Relaxed structures: ZrAs2

One point defect at a time was put into ZrAs2: As vacancy (8-fold site); Zr vacancy. The perfect cell has 24 atoms. Its lattice was held, and the atoms relaxed.

ZrAs2 (Pnma), relaxed in r2SCAN (VASP):
{"group": "Pnma", "cell": {"a": 6.837, "b": 3.709, "c": 9.092}, "sites": [["As", "4c", 0.0844, 0.75, 0.8515], ["As", "4c", 0.1178, 0.75, 0.4577], ["Zr", "4c", 0.2252, 0.75, 0.1613]]}

A neutral As vacancy (8-fold site) in ZrAs2 (Pnma), 24-atom cell, relaxed in r2SCAN (VASP):
23
Lattice="0 -7.418 0 6.8374 3.709 0 0 3.709 9.0921" pbc="T T T"
As 2.747 -2.657 0.33
As 2.747 0.802 0.33
As 0.541 -4.636 1.333
Zr 5.278 -2.821 1.449
As 0.585 -0.927 1.369
Zr 5.278 0.967 1.449
Zr 1.868 -2.794 3.039
Zr 1.868 0.939 3.039
As 4.008 -0.927 3.124
As 4.011 2.782 3.195
As 6.025 0.928 4.155
As 6.025 4.635 4.155
As 0.822 -4.636 4.93
As 0.817 -0.927 4.934
As 2.843 -2.808 5.959
Zr 4.963 -0.927 6.028
As 2.843 0.953 5.959
Zr 4.991 2.782 6.036
Zr 1.534 -0.927 7.676
Zr 1.478 2.782 7.661
As 6.196 0.964 7.78
As 6.196 4.599 7.78
As 4.146 -0.927 8.691

A neutral As vacancy (8-fold site) in ZrAs2 (Pnma), 24-atom cell, relaxed in PBE (VASP):
23
Lattice="0 -7.4307 0 6.8561 3.7153 0 0 3.7153 9.1313" pbc="T T T"
As 2.743 -2.649 0.333
As 2.743 0.791 0.333
As 0.547 -4.644 1.325
As 0.577 -0.929 1.367
Zr 5.277 -2.823 1.46
Zr 5.277 0.965 1.46
Zr 1.862 -2.797 3.05
Zr 1.862 0.939 3.05
As 4.007 -0.929 3.151
As 4.01 2.787 3.217
As 6.025 0.934 4.169
As 6.025 4.639 4.169
As 0.835 -4.644 4.951
As 0.837 -0.929 4.96
As 2.861 -2.811 5.975
As 2.861 0.953 5.975
Zr 4.991 -0.929 6.054
Zr 5.015 2.786 6.074
Zr 1.557 -0.929 7.702
Zr 1.484 2.786 7.682
As 6.222 0.967 7.826
As 6.222 4.606 7.826
As 4.179 -0.929 8.724

A neutral Zr vacancy in ZrAs2 (Pnma), 24-atom cell, relaxed in r2SCAN (VASP):
23
Lattice="0 -7.418 0 6.8374 3.709 0 0 3.709 9.0921" pbc="T T T"
As 2.653 -2.741 0.386
As 2.653 0.887 0.386
As 0.585 -4.636 1.397
As 0.589 -0.927 1.375
Zr 5.305 -2.775 1.469
Zr 5.305 0.92 1.469
Zr 1.856 -2.776 3.089
Zr 1.856 0.921 3.089
As 3.995 2.782 3.094
As 4.041 -0.927 3.187
As 5.986 0.982 4.206
As 5.986 4.582 4.206
As 0.774 -4.636 4.898
As 0.854 -0.927 5.017
As 2.757 -2.727 5.901
As 2.757 0.873 5.901
Zr 4.962 -0.927 6.001
Zr 1.58 2.782 7.619
Zr 1.506 -0.927 7.683
As 6.241 0.915 7.741
As 6.241 4.649 7.741
As 4.331 2.782 8.541
As 4.26 -0.927 8.691

A neutral Zr vacancy in ZrAs2 (Pnma), 24-atom cell, relaxed in PBE (VASP):
23
Lattice="0 -7.4307 0 6.8561 3.7153 0 0 3.7153 9.1313" pbc="T T T"
As 2.645 -2.742 0.394
As 2.645 0.884 0.394
As 0.573 -4.644 1.392
As 0.57 -0.929 1.37
Zr 5.303 -2.778 1.481
Zr 5.303 0.92 1.481
Zr 1.844 -2.779 3.099
Zr 1.844 0.921 3.099
As 3.975 2.787 3.103
As 4.038 -0.929 3.216
As 5.987 0.991 4.226
As 5.987 4.582 4.226
As 0.786 -4.644 4.923
As 0.873 -0.929 5.044
As 2.799 -2.752 5.92
As 2.799 0.895 5.92
Zr 4.99 -0.929 6.033
Zr 1.538 -0.929 7.711
Zr 1.593 2.787 7.65
As 6.277 0.925 7.769
As 6.277 4.648 7.769
As 4.35 2.787 8.577
As 4.288 -0.929 8.729
